Computed properties of Fe4CuAl5 (P4/mmm)

Fe4CuAl5 was modelled from Fe4NiAl5 (P4/mmm) by replacing Ni by Cu.

PBEsol: plane-wave DFT (VASP), gave the structure
MACE-MPA-0: machine-learned potential, relaxed for itself
rMS-RPBEl: meta-GGA DFT (VASP), at the PBEsol geometry

Computing times, on virtual CPUs of a shared Intel Xeon server
Method | k-points | One run
PBEsol (VASP) | 12×12×3 | not given
rMS-RPBEl (VASP) | 12×12×3 | not given
MACE-MPA-0 | n/a | under 1 s on 1 CPU
PBEsol+DMFT (w2dynamics) | 12×12×2 | 14 min on 8 CPUs
One run is the wall time to compute the 10-atom cell from scratch, at fixed geometry with those k-points, plus any analysis of its bands, orbitals and charges, which differs between methods. DMFT's k-points and times are for primitive cells, which can have fewer atoms, and one run covers its bands and all the iterations of its loop.

The anisotropy is the energy with the spins across an axis, as a mean over such directions, less that with them along it. Here that axis is the crystal's main axis of symmetry. It is the spin-orbit part alone, with no dipolar or shape energy, for a perfectly ordered crystal at 0 K, from the magnetic force theorem on a finer k-mesh than the one listed (in the first method, 22×22×5). In tests on 17 metals, PBEsol gave the measured sign for 16, but came within a factor of two for only 10. rMS-RPBEl is a regularised meta-GGA “made simple”, meant for molecules on metals. The spins were started parallel, and another order may lie lower.

data_Fe4CuAl5
_symmetry_space_group_name_H-M 'P4/mmm'
_symmetry_Int_Tables_number 123
_cell_length_a 2.872
_cell_length_b 2.872
_cell_length_c 14.254
_cell_angle_alpha 90
_cell_angle_beta 90
_cell_angle_gamma 90
loop_
_atom_site_label
_atom_site_fract_x
_atom_site_fract_y
_atom_site_fract_z
Al1 0.5 0.5 0.5
Al2 0.5 0.5 0.1098
Al3 0.5 0.5 0.3014
Fe1 0 0 0.2022
Fe2 0 0 0.4015
Cu1 0 0 0

At 0 K, MACE-MPA-0 finds no imaginary vibration in a supercell of 40 atoms.

Method | Formation energy (eV/atom) | Spin moment per atom (μB) | Volume per atom (Å³) | Magnetocrystalline anisotropy (positive for an easy axis), in meV/atom
PBEsol | −0.351 | 0.21 | 11.76 | 0.009
MACE-MPA-0 | −0.319 | n/a | 11.92 | n/a
rMS-RPBEl | n/a | 0.16 | n/a | n/a

It has no band gap in PBEsol, and the states at the Fermi level are mainly Fe d. The force field EAM disagrees on the volume per atom, giving 13.57 Å³. Dynamical mean-field theory (PBEsol+DMFT in w2dynamics; U = 6.6 eV and J = 0.82 eV on Fe d) describes the paramagnet at 600 K. Such results depend on U and J. The paramagnet is a Fermi liquid. It has a mass enhancement of 1.6 and no large unscreened d moment.